Relaxed structures: TaMoCN

Films of TaMoCN with (11-20) faces were cut to different thicknesses. Each has the bulk's composition, and bare surfaces. The in-plane lattice was held at the bulk's, and all atoms relaxed.

TaMoCN (P3m1), relaxed in PBE (Quantum ESPRESSO):
{"group": "P3m1", "cell": {"a": 2.933, "c": 5.784}, "sites": [["C", "1a", 0, 0, 0.7441], ["Mo", "1b", "1/3", "2/3", 0.5062], ["N", "1c", "2/3", "1/3", 0.2483], ["Ta", "1b", "1/3", "2/3", 0.0014]]}

The (11-20) surface of TaMoCN (P3m1), 4.4 Å film, relaxed in PBE (Quantum ESPRESSO):
12
Lattice="5.7841 0 0 0 5.0803 0 0 0 15.9335" pbc="T T F"
Ta 5.777 0.853 6.622
C 1.475 2.392 6.551
N 4.325 4.431 6.589
Mo 2.905 0.86 6.691
N 4.329 1.713 7.967
Mo 2.819 3.257 7.967
Ta 5.771 3.384 7.967
C 1.495 5.057 7.967
Mo 2.905 0.86 9.243
Ta 5.777 0.853 9.312
N 4.325 4.431 9.344
C 1.475 2.392 9.383

The (11-20) surface of TaMoCN (P3m1), 5.9 Å film, relaxed in PBE (Quantum ESPRESSO):
16
Lattice="5.7841 0 0 0 5.0803 0 0 0 17.4002" pbc="T T F"
Ta 5.774 0.841 6.626
C 1.476 2.37 6.606
N 4.306 4.398 6.636
Mo 2.895 0.846 6.86
Ta 5.779 3.386 7.838
N 4.43 1.73 7.891
Mo 2.849 3.383 7.862
C 1.414 5.061 7.932
Mo 2.849 0.842 9.539
C 1.414 2.521 9.469
N 4.43 4.27 9.509
Ta 5.779 0.846 9.562
Mo 2.895 3.386 10.54
N 4.306 1.858 10.765
Ta 5.774 3.381 10.774
C 1.476 4.91 10.795

The (11-20) surface of TaMoCN (P3m1), 7.3 Å film, relaxed in PBE (Quantum ESPRESSO):
20
Lattice="5.7841 0 0 0 5.0803 0 0 0 18.867" pbc="T T F"
Ta 5.755 0.854 6.592
C 1.454 2.385 6.554
N 4.307 4.39 6.616
Mo 2.874 0.826 6.741
Mo 2.848 3.277 7.789
N 4.362 1.7 7.907
Ta 5.768 3.416 7.901
C 1.467 5.068 7.939
Ta 0.017 0.834 9.433
Mo 2.886 0.989 9.433
C 1.509 2.607 9.433
N 4.436 4.233 9.433
C 1.467 5.068 10.928
N 4.362 1.7 10.96
Ta 5.768 3.416 10.966
Mo 2.848 3.277 11.078
Mo 2.874 0.826 12.126
Ta 5.755 0.854 12.275
C 1.454 2.385 12.313
N 4.307 4.39 12.251

The (11-20) surface of TaMoCN (P3m1), 8.8 Å film, relaxed in PBE (Quantum ESPRESSO):
24
Lattice="5.7841 0 0 0 5.0803 0 0 0 20.3337" pbc="T T F"
Ta 5.763 0.84 6.592
C 1.463 2.383 6.585
N 4.311 4.391 6.65
Mo 2.893 0.855 6.78
Mo 2.851 3.333 7.838
N 4.392 1.713 7.893
Ta 5.776 3.385 7.862
C 1.442 5.062 7.915
Mo 2.858 0.872 9.441
Ta 0.001 0.848 9.473
C 1.49 2.563 9.453
N 4.357 4.236 9.475
C 1.49 0.022 10.881
N 4.357 1.696 10.858
Ta 0.001 3.389 10.861
Mo 2.858 3.413 10.893
C 1.442 2.521 12.418
N 4.392 4.254 12.44
Mo 2.851 0.793 12.495
Ta 5.776 0.845 12.471
Mo 2.893 3.395 13.554
N 4.311 1.851 13.684
Ta 5.763 3.38 13.742
C 1.463 4.923 13.749
